Relaxed structures: CrFeTe2

Films of CrFeTe2 with (11-20) faces were cut to different thicknesses. Each has the bulk's composition, and bare surfaces. The in-plane lattice was held at the bulk's, and all atoms relaxed.

The (11-20) surface of CrFeTe2 (P-3m1), 4.0 Å film, spin-polarized, relaxed in PBEsol (VASP):
8
Lattice="5.3307 0 0 0 6.9383 0 0 0 15.0003" pbc="T T F"
Te 1.401 1.735 6.1
Te 3.93 5.204 6.1
Cr 0 0 7.5
Fe 2.665 0 7.5
Cr 0 3.469 7.5
Fe 2.665 3.469 7.5
Te 3.93 1.735 8.9
Te 1.401 5.204 8.9

The (11-20) surface of CrFeTe2 (P-3m1), 6.0 Å film, spin-polarized, relaxed in PBEsol (VASP):
12
Lattice="5.3307 0 0 0 6.9383 0 0 0 17.0005" pbc="T T F"
Te 1.452 1.266 6.431
Te 3.879 5.672 6.431
Cr 0 3.469 6.611
Fe 2.665 3.469 6.968
Cr 0 0 8.5
Fe 2.665 0 8.5
Te 4.026 2.183 8.5
Te 1.304 4.755 8.5
Fe 2.665 3.469 10.033
Cr 0 3.469 10.39
Te 1.452 1.266 10.569
Te 3.879 5.672 10.569
